Relaxed structures: HfZr2N

Films of HfZr2N with (100) faces were cut to different thicknesses. Each has the bulk's composition, and bare surfaces. Indices refer to the conventional cell of the ordered crystal (Cmc21). The in-plane lattice was held at the bulk's, and all atoms relaxed.

The (100) surface of HfZr2N (Cmc21), 4.8 Å film, relaxed in r2SCAN:
24
Lattice="5.2023 0 0 0 17.0138 0 0 0 16.2065" pbc="T T F"
Zr 2.968 1.225 6.557
N 4.1 2.899 6.615
Zr 0.064 4.653 6.565
Hf 2.281 6.916 6.628
Hf 4.882 10.097 6.628
Zr 2.665 12.36 6.565
N 1.498 14.115 6.615
Zr 0.367 15.789 6.557
Hf 0.227 1.981 8.103
Zr 2.758 4.003 8.103
N 1.242 5.776 8.103
Zr 4.849 7.506 8.103
Zr 2.248 9.507 8.103
N 3.843 11.237 8.103
Zr 0.156 13.011 8.103
Hf 2.828 15.033 8.103
Zr 2.968 1.225 9.65
N 4.1 2.899 9.592
Zr 0.064 4.653 9.642
Hf 2.281 6.916 9.578
Hf 4.882 10.097 9.578
Zr 2.665 12.36 9.642
N 1.498 14.115 9.592
Zr 0.367 15.789 9.65

The (100) surface of HfZr2N (Cmc21), 4.8 Å film, relaxed in PBEsol:
24
Lattice="5.1491 0 0 0 16.8148 0 0 0 16.2065" pbc="T T F"
Zr 2.931 1.184 6.584
N 4.044 2.87 6.615
Zr 0.074 4.603 6.572
Hf 2.263 6.847 6.639
Hf 4.838 9.968 6.639
Zr 2.648 12.211 6.572
N 1.47 13.945 6.615
Zr 0.357 15.63 6.584
Hf 0.218 1.939 8.103
Zr 2.745 3.967 8.103
N 1.227 5.694 8.103
Zr 4.798 7.394 8.103
Zr 2.223 9.421 8.103
N 3.802 11.12 8.103
Zr 0.171 12.848 8.103
Hf 2.793 14.875 8.103
Zr 2.931 1.184 9.622
N 4.044 2.87 9.592
Zr 0.074 4.603 9.634
Hf 2.263 6.847 9.568
Hf 4.838 9.968 9.568
Zr 2.648 12.211 9.634
N 1.47 13.945 9.592
Zr 0.357 15.63 9.622

The (100) surface of HfZr2N (Cmc21), 6.4 Å film, relaxed in r2SCAN:
32
Lattice="5.2023 0 0 0 17.0138 0 0 0 17.8097" pbc="T T F"
Zr 2.818 1.21 6.364
Zr 0.217 15.804 6.364
N 4.009 2.934 6.488
N 1.408 14.079 6.488
Zr 5.15 4.748 6.603
Zr 2.549 12.266 6.603
Hf 2.565 6.981 6.839
Hf 5.167 10.033 6.839
Hf 0.044 2.015 7.934
Hf 2.645 14.999 7.934
Zr 2.669 3.913 8.051
N 1.362 5.774 8.093
N 3.964 11.24 8.093
Zr 0.068 13.101 8.051
Zr 5.184 7.545 8.44
Zr 2.582 9.469 8.44
Zr 2.582 0.962 9.37
Zr 5.184 16.052 9.37
N 3.964 2.733 9.716
N 1.362 14.281 9.716
Zr 0.068 4.594 9.759
Zr 2.669 12.419 9.759
Hf 2.645 6.492 9.875
Hf 0.044 10.522 9.875
Hf 5.167 1.526 10.971
Hf 2.565 15.488 10.971
Zr 2.549 3.759 11.207
Zr 5.15 13.255 11.207
N 1.408 5.572 11.321
N 4.009 11.441 11.321
Zr 0.217 7.297 11.446
Zr 2.818 9.717 11.446

The (100) surface of HfZr2N (Cmc21), 6.4 Å film, relaxed in PBEsol:
32
Lattice="5.1491 0 0 0 16.8148 0 0 0 17.8097" pbc="T T F"
Zr 2.783 1.185 6.407
Zr 0.208 15.63 6.407
N 3.964 2.906 6.481
N 1.389 13.909 6.481
Zr 5.094 4.71 6.625
Zr 2.52 12.105 6.625
Hf 2.55 6.899 6.854
Hf 5.124 9.916 6.854
Hf 0.04 1.984 7.942
Hf 2.615 14.831 7.942
Zr 2.653 3.863 8.06
N 1.344 5.694 8.115
N 3.918 11.121 8.115
Zr 0.078 12.951 8.06
Zr 5.13 7.453 8.446
Zr 2.556 9.362 8.446
Zr 2.556 0.954 9.364
Zr 5.13 15.86 9.364
N 3.918 2.713 9.694
N 1.344 14.101 9.694
Zr 0.078 4.544 9.75
Zr 2.653 12.271 9.75
Hf 2.615 6.424 9.868
Hf 0.04 10.391 9.868
Hf 5.124 1.508 10.956
Hf 2.55 15.307 10.956
Zr 2.52 3.697 11.184
Zr 5.094 13.117 11.184
N 1.389 5.502 11.329
N 3.964 11.313 11.329
Zr 0.208 7.222 11.403
Zr 2.783 9.592 11.403

The (100) surface of HfZr2N (Cmc21), 8.0 Å film, relaxed in r2SCAN:
40
Lattice="5.2023 0 0 0 17.0138 0 0 0 19.413" pbc="T T F"
Zr 0.006 4.628 6.525
Zr 2.607 12.386 6.525
Zr 2.856 1.138 6.572
N 4.066 2.855 6.613
N 1.465 14.159 6.613
Zr 0.255 15.876 6.572
Hf 2.456 6.882 6.65
Hf 5.057 10.132 6.65
N 1.312 5.737 7.989
N 3.913 11.276 7.989
Hf 0.135 1.985 8.096
Zr 2.711 3.876 8.085
Zr 0.109 13.138 8.085
Hf 2.736 15.029 8.096
Zr 5.044 7.538 8.154
Zr 2.443 9.476 8.154
Zr 2.736 1.024 9.706
N 4.033 2.85 9.706
Zr 0.085 4.73 9.706
Hf 2.473 6.602 9.706
Hf 5.074 10.412 9.706
Zr 2.687 12.284 9.706
N 1.432 14.164 9.706
Zr 0.135 15.99 9.706
Hf 0.135 1.985 11.317
Zr 2.711 3.876 11.328
Zr 5.044 7.538 11.259
Zr 2.443 9.476 11.259
Zr 0.109 13.138 11.328
Hf 2.736 15.029 11.317
N 1.312 5.737 11.424
N 3.913 11.276 11.424
Zr 2.856 1.138 12.841
N 4.066 2.855 12.8
Hf 2.456 6.882 12.763
Hf 5.057 10.132 12.763
N 1.465 14.159 12.8
Zr 0.255 15.876 12.841
Zr 0.006 4.628 12.888
Zr 2.607 12.386 12.888

The (100) surface of HfZr2N (Cmc21), 8.0 Å film, relaxed in PBEsol:
40
Lattice="5.1491 0 0 0 16.8148 0 0 0 19.413" pbc="T T F"
Zr 2.82 1.102 6.625
N 4.014 2.818 6.608
Zr 0.005 4.588 6.556
Zr 2.579 12.227 6.556
N 1.439 13.996 6.608
Zr 0.246 15.713 6.625
Hf 2.446 6.811 6.675
Hf 5.021 10.004 6.675
N 1.3 5.658 8.013
N 3.874 11.157 8.013
Hf 0.125 1.958 8.107
Zr 2.692 3.832 8.093
Zr 0.118 12.983 8.093
Hf 2.699 14.857 8.107
Zr 4.997 7.44 8.172
Zr 2.423 9.375 8.172
Zr 2.702 1.014 9.706
N 3.982 2.825 9.706
Zr 0.086 4.673 9.706
Hf 2.454 6.538 9.706
Hf 5.028 10.277 9.706
Zr 2.661 12.141 9.706
N 1.407 13.99 9.706
Zr 0.127 15.801 9.706
Zr 4.997 7.44 11.241
Zr 2.423 9.375 11.241
Hf 0.125 1.958 11.306
Zr 2.692 3.832 11.32
Zr 0.118 12.983 11.32
Hf 2.699 14.857 11.306
N 1.3 5.658 11.4
N 3.874 11.157 11.4
Hf 2.446 6.811 12.738
Hf 5.021 10.004 12.738
Zr 2.82 1.102 12.788
N 4.014 2.818 12.805
N 1.439 13.996 12.805
Zr 0.246 15.713 12.788
Zr 0.005 4.588 12.857
Zr 2.579 12.227 12.857
